Relaxed structures: MgZnO2

One point defect at a time was put into MgZnO2: O vacancy (next to 3 Mg and 1 Zn); O interstitial. The perfect cell has 28 atoms. Its lattice was held, and the atoms relaxed.

MgZnO2 (R3m), relaxed in r2SCAN+D4:
{"group": "R3m", "cell": {"a": 3.219, "c": 15.666}, "sites": [["Mg", "3a", 0, 0, 0.9987], ["O", "3a", 0, 0, 0.1243], ["O", "3a", 0, 0, 0.6262], ["Zn", "3a", 0, 0, 0.5008]]}

A neutral O vacancy (next to 3 Mg and 1 Zn) in MgZnO2 (R3m), 28-atom cell, relaxed in r2SCAN:
{"group": "R3", "cell": {"a": 8.539, "c": 15.709}, "sites": [["Mg", "3a", 0, 0, 0.8588], ["Mg", "9b", 0.0462, 0.811, 0.5236], ["Mg", "9b", 0.1401, 0.4239, 0.8608], ["O", "3a", 0, 0, 0.7333], ["O", "9b", 0.0445, 0.8076, 0.8982], ["O", "9b", 0.0472, 0.8139, 0.3981], ["O", "9b", 0.1424, 0.4293, 0.2318], ["O", "9b", 0.1448, 0.4303, 0.7355], ["Zn", "3a", 0, 0, 0.3375], ["Zn", "9b", 0.0485, 0.8079, 0.0242], ["Zn", "9b", 0.1419, 0.4269, 0.3575]]}

A neutral O vacancy (next to 3 Mg and 1 Zn) in MgZnO2 (R3m), 28-atom cell, relaxed in PBEsol:
{"group": "R3", "cell": {"a": 8.551, "c": 15.694}, "sites": [["Mg", "3a", 0, 0, 0.8589], ["Mg", "9b", 0.0464, 0.8107, 0.5239], ["Mg", "9b", 0.1408, 0.4248, 0.8609], ["O", "3a", 0, 0, 0.7328], ["O", "9b", 0.0449, 0.8076, 0.8984], ["O", "9b", 0.0473, 0.814, 0.3977], ["O", "9b", 0.1425, 0.4291, 0.2318], ["O", "9b", 0.1449, 0.4302, 0.735], ["Zn", "3a", 0, 0, 0.339], ["Zn", "9b", 0.0486, 0.8081, 0.0243], ["Zn", "9b", 0.1419, 0.427, 0.3574]]}

A neutral O interstitial in MgZnO2 (R3m), 28-atom cell, relaxed in r2SCAN:
29
Lattice="-1.6138 4.6586 -5.2364 -3.2275 -3.7269 -5.2364 -4.8413 0.9317 5.2364" pbc="T T T"
O -3.23 1.72 -7.309
O -4.824 -1.048 -7.158
O -6.436 1.862 -7.108
Mg -3.244 1.524 -5.362
O -3.217 3.433 -5.346
Mg -4.84 -1.056 -5.187
Mg -6.452 1.817 -5.162
O -3.173 -1.885 -4.63
O -4.872 0.814 -4.616
O -8.09 0.866 -4.641
O -3.214 4.291 -4.119
Zn -6.412 -1.933 -2.682
Zn -3.217 -1.927 -2.655
Zn -8.083 0.791 -2.691
Zn -4.864 0.877 -2.655
Zn -1.621 0.826 -2.649
Zn -6.474 3.69 -2.63
Zn -3.229 3.656 -2.294
O -6.456 -0.071 -1.981
O -3.267 -0.041 -2.018
O -4.888 2.719 -1.937
Mg -6.399 -0.094 -0.015
Mg -3.245 -0.032 -0.039
Mg -4.896 2.733 0.024
Mg -6.424 5.573 -0.045
O -4.801 -0.986 0.642
O -6.458 1.751 0.624
O -3.275 1.836 0.591
O -4.798 0.904 3.215
